Relaxed structures: Ba6HfO8

One point defect at a time was put into Ba6HfO8: O vacancy (6-fold site); Ba vacancy; O interstitial. The perfect cell has 30 atoms. Its lattice was held, and the atoms relaxed.

A neutral O vacancy (6-fold site) in Ba6HfO8 (Fm-3m), 30-atom cell, spin-polarized, relaxed in r2SCAN (VASP):
{"group": "P-4m2", "cell": {"a": 7.604, "c": 10.753}, "sites": [["Ba", "2e", 0, 0, 0.2571], ["Ba", "2f", 0.5, 0.5, 0.2523], ["Ba", "4h", 0.2548, 0.2548, 0], ["Ba", "4i", 0.2513, 0.2513, 0.5], ["Hf", "2g", 0, 0.5, 0.2488], ["O", "1b", 0.5, 0.5, 0], ["O", "1c", 0.5, 0.5, 0.5], ["O", "1d", 0, 0, 0.5], ["O", "2g", 0, 0.5, 0.0499], ["O", "2g", 0, 0.5, 0.446], ["O", "8l", 0.1975, 0.3008, 0.248]]}

A neutral O vacancy (6-fold site) in Ba6HfO8 (Fm-3m), 30-atom cell, spin-polarized, relaxed in PBEsol (VASP):
{"group": "P-4m2", "cell": {"a": 7.534, "c": 10.655}, "sites": [["Ba", "2e", 0, 0, 0.2565], ["Ba", "2f", 0.5, 0.5, 0.2522], ["Ba", "4h", 0.2545, 0.2545, 0], ["Ba", "4i", 0.2512, 0.2512, 0.5], ["Hf", "2g", 0, 0.5, 0.2491], ["O", "1b", 0.5, 0.5, 0], ["O", "1c", 0.5, 0.5, 0.5], ["O", "1d", 0, 0, 0.5], ["O", "2g", 0, 0.5, 0.0488], ["O", "2g", 0, 0.5, 0.4483], ["O", "8l", 0.199, 0.2993, 0.2484]]}

A neutral Ba vacancy in Ba6HfO8 (Fm-3m), 30-atom cell, spin-polarized, relaxed in r2SCAN (VASP):
{"group": "C2/m", "cell": {"a": 10.753, "b": 10.753, "c": 10.753, "beta": 90.0}, "sites": [["Ba", "2b", 0, 0.5, 0], ["Ba", "2c", 0, 0, 0.5], ["Ba", "2d", 0, 0.5, 0.5], ["Ba", "4e", 0.25, 0.25, 0], ["Ba", "4f", 0.25, 0.25, 0.5], ["Ba", "8j", 0.0016, 0.2351, 0.7576], ["Hf", "4i", 0.2427, 0.5, 0.7434], ["O", "4g", 0, 0.2692, 0], ["O", "4h", 0, 0.2477, 0.5], ["O", "4i", 0.0483, 0.5, 0.7448], ["O", "4i", 0.0595, 0, 0.2653], ["O", "4i", 0.2336, 0.5, 0.9429], ["O", "4i", 0.2461, 0.5, 0.5472], ["O", "8j", 0.2491, 0.3019, 0.7491]]}

A neutral Ba vacancy in Ba6HfO8 (Fm-3m), 30-atom cell, spin-polarized, relaxed in PBEsol (VASP):
{"group": "C2/m", "cell": {"a": 10.655, "b": 10.655, "c": 10.655, "beta": 90.0}, "sites": [["Ba", "2b", 0, 0.5, 0], ["Ba", "2c", 0, 0, 0.5], ["Ba", "2d", 0, 0.5, 0.5], ["Ba", "4e", 0.25, 0.25, 0], ["Ba", "4f", 0.25, 0.25, 0.5], ["Ba", "8j", 0.0021, 0.2336, 0.76], ["Hf", "4i", 0.2437, 0.5, 0.7454], ["O", "4g", 0, 0.2658, 0], ["O", "4h", 0, 0.2479, 0.5], ["O", "4i", 0.0467, 0.5, 0.7435], ["O", "4i", 0.0579, 0, 0.2673], ["O", "4i", 0.2333, 0.5, 0.9423], ["O", "4i", 0.2458, 0.5, 0.5453], ["O", "8j", 0.2499, 0.3002, 0.7489]]}

A neutral O interstitial in Ba6HfO8 (Fm-3m), 30-atom cell, relaxed in r2SCAN (VASP):
{"group": "Amm2", "cell": {"a": 10.753, "b": 10.753, "c": 10.754}, "sites": [["Ba", "4c", 0.2491, 0, 0.7628], ["Ba", "4c", 0.2545, 0, 0.2531], ["Ba", "4d", 0, 0.2458, 0.7588], ["Ba", "4e", 0.5, 0.2478, 0.7554], ["Ba", "8f", 0.2479, 0.2495, 0.5061], ["Hf", "2a", 0, 0, 0.4902], ["Hf", "2b", 0.5, 0, 0.0065], ["O", "2a", 0, 0, 0.304], ["O", "2a", 0, 0, 0.7014], ["O", "2a", 0, 0, 0.8402], ["O", "2b", 0.5, 0, 0.2055], ["O", "2b", 0.5, 0, 0.8078], ["O", "4c", 0.1967, 0, 0.5021], ["O", "4c", 0.3033, 0, 0.0077], ["O", "4d", 0, 0.1947, 0.5045], ["O", "4e", 0.5, 0.1989, 0.0055], ["O", "8f", 0.2498, 0.2499, 0.755]]}

A neutral O interstitial in Ba6HfO8 (Fm-3m), 30-atom cell, relaxed in PBEsol (VASP):
{"group": "Amm2", "cell": {"a": 10.655, "b": 10.655, "c": 10.656}, "sites": [["Ba", "4c", 0.2492, 0, 0.7633], ["Ba", "4c", 0.2543, 0, 0.2531], ["Ba", "4d", 0, 0.246, 0.759], ["Ba", "4e", 0.5, 0.2479, 0.7556], ["Ba", "8f", 0.248, 0.249, 0.5064], ["Hf", "2a", 0, 0, 0.4909], ["Hf", "2b", 0.5, 0, 0.0066], ["O", "2a", 0, 0, 0.3029], ["O", "2a", 0, 0, 0.7006], ["O", "2a", 0, 0, 0.8391], ["O", "2b", 0.5, 0, 0.2068], ["O", "2b", 0.5, 0, 0.8065], ["O", "4c", 0.1984, 0, 0.5017], ["O", "4c", 0.3018, 0, 0.0078], ["O", "4d", 0, 0.1964, 0.5041], ["O", "4e", 0.5, 0.2002, 0.0055], ["O", "8f", 0.2498, 0.2499, 0.7553]]}
